Cs3H2F (Cmcm)

Cs3H2F was built from Cs3H2F (I4/mmm) by rearranging the H and F atoms into a pattern of space group Cmcm.

How was it computed?
VASP relaxed the cell in HSE06, with PBE PAW potentials (H, F, Cs_sv), a 520 eV cutoff, Gaussian smearing of 0.02 eV, 25% exact exchange screened at 0.2 1/Å, and energies, forces and stresses corrected to twice the k-points along each axis by r2SCAN's change. A copy was also relaxed with r2SCAN (VASP) and the machine-learned potential SevenNet-0.

Computing times, on virtual CPUs of a shared Intel Xeon server
Method | k-points | One run
HSE06 (VASP) | 3×3×3 | 6.5 min on 12 CPUs
r2SCAN (VASP) | 4×4×4 | 4.1 min on 6 CPUs
rSCAN (VASP) | 4×4×4 | 15 min on 2 CPUs
M06-SX (VASP) | 2×2×2 | 7.2 min on 2 CPUs
SevenNet-0 | n/a | under 1 s on 1 CPU
One run is the wall time to compute the 12-atom cell from scratch, at fixed geometry with those k-points, plus any analysis of its bands, orbitals and charges, which differs between methods. Semilocal runs correct the energies, forces and stresses of HSE06 (VASP) for a coarse k-mesh, and a single run's time leaves them out.

The HSE06 k-mesh is coarse, which can put its gap about 0.05 eV off.

Where are the atoms?
The crystal is orthorhombic (Cmcm). Its primitive cell in extended XYZ format, in Å:
12
Lattice="-4.43 4.43 0 -4.4284 -4.4284 0 2.2142 2.2142 9.399" pbc="T T T"
H 0 0 3.094
H -4.429 0.001 3.157
H -2.215 2.215 6.249
H -2.214 -2.214 0.002
F -2.214 -2.214 6.291
F -4.429 0.001 9.358
Cs -2.214 -2.214 9.299
Cs -4.429 0.001 0.017
Cs 0 0 6.234
Cs -4.429 0.001 6.351
Cs -2.215 2.215 2.978
Cs -2.214 -2.214 3.272

What does the calculation predict?
Band gap (eV): HSE06 gives 3.67, r2SCAN gives 3.01
Formation energy (eV/atom): HSE06 gives −1.024, r2SCAN gives −1.127, SevenNet-0 gives −0.977
Volume per atom (Å³): HSE06 gives 30.73, r2SCAN gives 30.19, SevenNet-0 gives 32.21
Bulk modulus (GPa): SevenNet-0 gives 10

In HSE06 the gap is nearly direct in this ordered cell. SOGGA11 in the program VASP disagrees on the volume per atom, giving 43.94 Å³.

What is known of its stability?
At 0 K, local-orbital WC in the program SIESTA finds no imaginary vibration at the zone centre.